Relaxed structures: PtTe2

Films of PtTe2 with (11-20) faces were cut to different thicknesses. Each has the bulk's composition, and bare surfaces. The in-plane lattice was held at the bulk's, and all atoms relaxed.

PtTe2 (P-3m1), relaxed in LDA (GPAW):
{"group": "P-3m1", "cell": {"a": 4.012, "c": 5.044}, "sites": [["Pt", "1a", 0, 0, 0], ["Te", "2d", "1/3", "2/3", 0.2643]]}

The (11-20) surface of PtTe2 (P-3m1), 4.1 Å film, relaxed in LDA (GPAW):
6
Lattice="5.0444 0 0 0 6.9494 0 0 0 15.0259" pbc="T T F"
Te 3.517 1.51 6.596
Te 1.528 5.439 6.596
Pt 0 3.475 7.006
Pt 0 0 8.02
Te 1.528 1.964 8.429
Te 3.517 4.985 8.429

The (11-20) surface of PtTe2 (P-3m1), 6.1 Å film, relaxed in LDA (GPAW):
9
Lattice="5.0444 0 0 0 6.9494 0 0 0 17.0518" pbc="T T F"
Te 3.758 1.265 6.587
Te 1.287 5.685 6.587
Pt 0 3.475 6.773
Pt 0 0 8.526
Te 1.508 2.203 8.526
Te 3.537 4.747 8.526
Pt 0 3.475 10.279
Te 3.758 1.265 10.464
Te 1.287 5.685 10.464

The (11-20) surface of PtTe2 (P-3m1), 8.1 Å film, relaxed in LDA (GPAW):
12
Lattice="5.0444 0 0 0 6.9494 0 0 0 19.0777" pbc="T T F"
Te 3.86 1.218 6.559
Te 1.185 5.732 6.559
Pt 0 3.475 6.797
Pt 0 0 8.603
Te 1.414 2.219 8.572
Te 3.63 4.731 8.572
Te 3.63 1.256 10.506
Pt 0 3.475 10.475
Te 1.414 5.694 10.506
Pt 0 0 12.28
Te 1.185 2.257 12.518
Te 3.86 4.692 12.518

The (11-20) surface of PtTe2 (P-3m1), 10.1 Å film, relaxed in LDA (GPAW):
15
Lattice="5.0444 0 0 0 6.9494 0 0 0 21.1036" pbc="T T F"
Te 3.796 1.252 6.61
Te 1.249 5.698 6.61
Pt 0 3.475 6.858
Pt 0 0 8.573
Te 1.441 2.217 8.563
Te 3.603 4.733 8.563
Te 3.736 1.222 10.552
Pt 0 3.475 10.552
Te 1.309 5.728 10.552
Pt 0 0 12.53
Te 1.441 2.217 12.54
Te 3.603 4.733 12.54
Pt 0 3.475 14.245
Te 3.796 1.252 14.493
Te 1.249 5.698 14.493
